Relaxed structures: CuGaSnSe4

Biaxial strain was applied to CuGaSnSe4 in the (001) plane. Positive strain is tensile. The atoms and the rest of the lattice relaxed, so that the only stress is the imposed one.

CuGaSnSe4 (I-4), relaxed in HSE06 (VASP):
{"group": "I-4", "cell": {"a": 5.657, "c": 11.116}, "sites": [["Cu", "2a", 0, 0, 0], ["Ga", "2b", 0, 0, 0.5], ["Se", "8g", 0.2299, 0.7345, 0.3746], ["Sn", "2d", 0, 0.5, 0.75]]}

CuGaSnSe4 (I-4), relaxed in PBEsol (GPAW):
{"group": "I-4", "cell": {"a": 5.533, "c": 11.128}, "sites": [["Cu", "2a", 0, 0, 0], ["Ga", "2b", 0, 0, 0.5], ["Se", "8g", 0.2186, 0.2756, 0.1267], ["Sn", "2d", 0, 0.5, 0.75]]}

CuGaSnSe4 (I-4), -2% biaxial strain in the (001) plane, relaxed in HSE06 (VASP):
{"group": "I-4", "cell": {"a": 5.543, "c": 11.325}, "sites": [["Cu", "2a", 0, 0, 0], ["Ga", "2b", 0, 0, 0.5], ["Se", "8g", 0.2267, 0.7299, 0.3741], ["Sn", "2d", 0, 0.5, 0.75]]}

CuGaSnSe4 (I-4), -2% biaxial strain in the (001) plane, relaxed in PBEsol (GPAW):
{"group": "I-4", "cell": {"a": 5.422, "c": 11.348}, "sites": [["Cu", "2a", 0, 0, 0], ["Ga", "2b", 0, 0, 0.5], ["Se", "8g", 0.2143, 0.2791, 0.1271], ["Sn", "2d", 0, 0.5, 0.75]]}

CuGaSnSe4 (I-4), -2% biaxial strain in the (001) plane, relaxed in r2SCAN (VASP):
{"group": "I-4", "cell": {"a": 5.498, "c": 11.404}, "sites": [["Cu", "2a", 0, 0, 0], ["Ga", "2b", 0, 0, 0.5], ["Se", "8g", 0.2246, 0.2737, 0.1248], ["Sn", "2d", 0, 0.5, 0.75]]}

CuGaSnSe4 (I-4), -1% biaxial strain in the (001) plane, relaxed in HSE06 (VASP):
{"group": "I-4", "cell": {"a": 5.599, "c": 11.222}, "sites": [["Cu", "2a", 0, 0, 0], ["Ga", "2b", 0, 0, 0.5], ["Se", "8g", 0.2284, 0.7322, 0.3744], ["Sn", "2d", 0, 0.5, 0.75]]}

CuGaSnSe4 (I-4), -1% biaxial strain in the (001) plane, relaxed in PBEsol (GPAW):
{"group": "I-4", "cell": {"a": 5.477, "c": 11.237}, "sites": [["Cu", "2a", 0, 0, 0], ["Ga", "2b", 0, 0, 0.5], ["Se", "8g", 0.2164, 0.2774, 0.1269], ["Sn", "2d", 0, 0.5, 0.75]]}

CuGaSnSe4 (I-4), -1% biaxial strain in the (001) plane, relaxed in r2SCAN (VASP):
{"group": "I-4", "cell": {"a": 5.555, "c": 11.294}, "sites": [["Cu", "2a", 0, 0, 0], ["Ga", "2b", 0, 0, 0.5], ["Se", "8g", 0.2266, 0.2723, 0.1246], ["Sn", "2d", 0, 0.5, 0.75]]}

CuGaSnSe4 (I-4), +1% biaxial strain in the (001) plane, relaxed in HSE06 (VASP):
{"group": "I-4", "cell": {"a": 5.712, "c": 11.017}, "sites": [["Cu", "2a", 0, 0, 0], ["Ga", "2b", 0, 0, 0.5], ["Se", "8g", 0.2314, 0.7368, 0.3749], ["Sn", "2d", 0, 0.5, 0.75]]}

CuGaSnSe4 (I-4), +1% biaxial strain in the (001) plane, relaxed in PBEsol (GPAW):
{"group": "I-4", "cell": {"a": 5.588, "c": 11.018}, "sites": [["Cu", "2a", 0, 0, 0], ["Ga", "2b", 0, 0, 0.5], ["Se", "8g", 0.2207, 0.2739, 0.1265], ["Sn", "2d", 0, 0.5, 0.75]]}

CuGaSnSe4 (I-4), +1% biaxial strain in the (001) plane, relaxed in r2SCAN (VASP):
{"group": "I-4", "cell": {"a": 5.667, "c": 11.077}, "sites": [["Cu", "2a", 0, 0, 0], ["Ga", "2b", 0, 0, 0.5], ["Se", "8g", 0.2307, 0.7307, 0.3758], ["Sn", "2d", 0, 0.5, 0.75]]}

CuGaSnSe4 (I-4), +2% biaxial strain in the (001) plane, relaxed in HSE06 (VASP):
{"group": "I-4", "cell": {"a": 5.769, "c": 10.908}, "sites": [["Cu", "2a", 0, 0, 0], ["Ga", "2b", 0, 0, 0.5], ["Se", "8g", 0.2328, 0.7391, 0.3752], ["Sn", "2d", 0, 0.5, 0.75]]}

CuGaSnSe4 (I-4), +2% biaxial strain in the (001) plane, relaxed in PBEsol (GPAW):
{"group": "I-4", "cell": {"a": 5.643, "c": 10.909}, "sites": [["Cu", "2a", 0, 0, 0], ["Ga", "2b", 0, 0, 0.5], ["Se", "8g", 0.2229, 0.2721, 0.1263], ["Sn", "2d", 0, 0.5, 0.75]]}

CuGaSnSe4 (I-4), +2% biaxial strain in the (001) plane, relaxed in r2SCAN (VASP):
{"group": "I-4", "cell": {"a": 5.723, "c": 10.967}, "sites": [["Cu", "2a", 0, 0, 0], ["Ga", "2b", 0, 0, 0.5], ["Se", "8g", 0.2321, 0.7329, 0.376], ["Sn", "2d", 0, 0.5, 0.75]]}

CuGaSnSe4 (I-4), +2% biaxial strain in the (001) plane, other dimensions held, relaxed in HSE06 (VASP):
{"group": "I-4", "cell": {"a": 5.769, "c": 11.118}, "sites": [["Cu", "2a", 0, 0, 0], ["Ga", "2b", 0, 0, 0.5], ["Se", "8g", 0.2345, 0.741, 0.3763], ["Sn", "2d", 0, 0.5, 0.75]]}

CuGaSnSe4 (I-4), +2% biaxial strain in the (001) plane, other dimensions held, relaxed in PBEsol (GPAW):
{"group": "I-4", "cell": {"a": 5.643, "c": 11.128}, "sites": [["Cu", "2a", 0, 0, 0], ["Ga", "2b", 0, 0, 0.5], ["Se", "8g", 0.2249, 0.2701, 0.125], ["Sn", "2d", 0, 0.5, 0.75]]}

CuGaSnSe4 (I-4), +2% biaxial strain in the (001) plane, other dimensions held, relaxed in r2SCAN (VASP):
{"group": "I-4", "cell": {"a": 5.723, "c": 11.184}, "sites": [["Cu", "2a", 0, 0, 0], ["Ga", "2b", 0, 0, 0.5], ["Se", "8g", 0.2339, 0.7347, 0.3772], ["Sn", "2d", 0, 0.5, 0.75]]}
